Computed properties of CsRb3Te2Cl8Br4 (P-4m2)

CsRb3Te2Cl8Br4 was derived from Cs2TeCl4Br2 (I4/mmm) by replacing 75% of the Cs by Rb in an ordered pattern.

Our DFT code relaxed the cell in HSE06, with our DFT code's soft PAW datasets, plane waves to 420 eV, Gaussian smearing of 0.02 eV. A copy was also relaxed with r2SCAN (our DFT code) and r2SCAN+SOC (our DFT code).

Computing times, on virtual CPUs of a shared AMD EPYC server
Method | k-points | One run
HSE06 (our DFT code) | 3×3×2 | 1.8 min on 2 CPUs
r2SCAN (our DFT code) | 3×3×2 | 62 s on 1 CPU
r2SCAN+SOC (our DFT code) | 3×3×2 | 54 s on 2 CPUs
TM (VASP) | 3×3×2 | not given
DSH (VASP) | 2×2×1 | not given
One run is the wall time to compute the 18-atom cell from scratch, at fixed geometry with those k-points, plus any analysis of its bands, orbitals and charges, which differs between methods. One run of DSH (VASP) leaves out the run for its permittivity.

The formation energy's elemental references include the Br2 molecule.

Property | HSE06 | r2SCAN | r2SCAN+SOC
Band gap (eV) | 2.99 | 2.39 | n/a
Formation energy (eV/atom) | −1.284 | −1.438 | −1.431
Volume per atom (Å³) | 34.37 | 32.86 | 32.87
Harmonic-mean electron mass (m_e) | n/a | 0.546 | n/a

In HSE06 the gap is indirect. The hybrid DSH in the program VASP disagrees on the band gap, giving 4.36 eV.

At 0 K, PBEsol in our DFT code finds a vibration that is very soft or unstable.

The crystal is tetragonal (P-4m2). Its primitive cell in extended XYZ format, in Å:
18
Lattice="0 7.6017 0 7.6017 0 0 0 0 -10.7051" pbc="T T T"
Cl 1.789 1.804 -0.045
Cl 5.604 5.59 -5.308
Cl 1.997 2.012 -5.308
Cl 5.813 5.798 -0.045
Cl 1.997 5.59 -5.308
Cl 5.813 1.804 -0.045
Cl 5.604 2.012 -5.308
Cl 1.789 5.798 -0.045
Br 0 0 -8.022
Br 3.801 3.801 -2.631
Br 0 0 -2.722
Br 3.801 3.801 -8.036
Te 0 0 -0.034
Te 3.801 3.801 -5.319
Rb 0 3.801 -8.029
Rb 3.801 0 -2.676
Rb 0 3.801 -2.676
Cs 3.801 0 -8.029